Relaxed structures: LaRu3B2

The amount of Y in LaRu3B2 was varied, by putting it in place of one La atom in cells of 36 and 24 atoms. In each cell the atoms and the lattice relaxed.

LaRu3B2 (P6/mmm), relaxed in PBE (Quantum ESPRESSO):
{"group": "P6/mmm", "cell": {"a": 5.6, "c": 3.03}, "sites": [["B", "2c", "1/3", "2/3", 0], ["La", "1a", 0, 0, 0], ["Ru", "3g", 0, 0.5, 0.5]]}

Y substituting for La in LaRu3B2 (P6/mmm), 16.7% Y, relaxed in PBE (Quantum ESPRESSO):
{"group": "R-3m", "cell": {"a": 9.677, "c": 18.166}, "sites": [["B", "18f", 0, 0.3338, 0], ["B", "18g", 0, 0.333, 0.5], ["La", "3b", 0, 0, 0.5], ["La", "6c", 0, 0, 0.1679], ["La", "6c", 0, 0, 0.3333], ["Ru", "18h", 0, 0.5, 0.9166], ["Ru", "18h", 0.0053, 0.5027, 0.7496], ["Ru", "18h", 0.0053, 0.5027, 0.584], ["Y", "3a", 0, 0, 0]]}

Y substituting for La in LaRu3B2 (P6/mmm), 16.7% Y, relaxed in r2SCAN (VASP):
{"group": "R-3m", "cell": {"a": 9.648, "c": 18.128}, "sites": [["B", "18f", 0, 0.3336, 0], ["B", "18g", 0, 0.3329, 0.5], ["La", "3b", 0, 0, 0.5], ["La", "6c", 0, 0, 0.168], ["La", "6c", 0, 0, 0.3335], ["Ru", "18h", 0.0001, 0.5, 0.9167], ["Ru", "18h", 0.0055, 0.5028, 0.7497], ["Ru", "18h", 0.0056, 0.5028, 0.5839], ["Y", "3a", 0, 0, 0]]}

Y substituting for La in LaRu3B2 (P6/mmm), 25% Y, relaxed in PBE (Quantum ESPRESSO):
{"group": "P6/mmm", "cell": {"a": 5.579, "c": 12.108}, "sites": [["B", "2c", "1/3", "2/3", 0], ["B", "2d", "1/3", "2/3", 0.5], ["B", "4h", "1/3", "2/3", 0.2489], ["La", "1b", 0, 0, 0.5], ["La", "2e", 0, 0, 0.2508], ["Ru", "6i", 0, 0.5, 0.123], ["Ru", "6i", 0, 0.5, 0.3746], ["Y", "1a", 0, 0, 0]]}

Y substituting for La in LaRu3B2 (P6/mmm), 25% Y, relaxed in r2SCAN (VASP):
{"group": "P6/mmm", "cell": {"a": 5.563, "c": 12.08}, "sites": [["B", "2c", "1/3", "2/3", 0], ["B", "2d", "1/3", "2/3", 0.5], ["B", "4h", "1/3", "2/3", 0.2488], ["La", "1b", 0, 0, 0.5], ["La", "2e", 0, 0, 0.251], ["Ru", "6i", 0, 0.5, 0.1231], ["Ru", "6i", 0, 0.5, 0.3746], ["Y", "1a", 0, 0, 0]]}
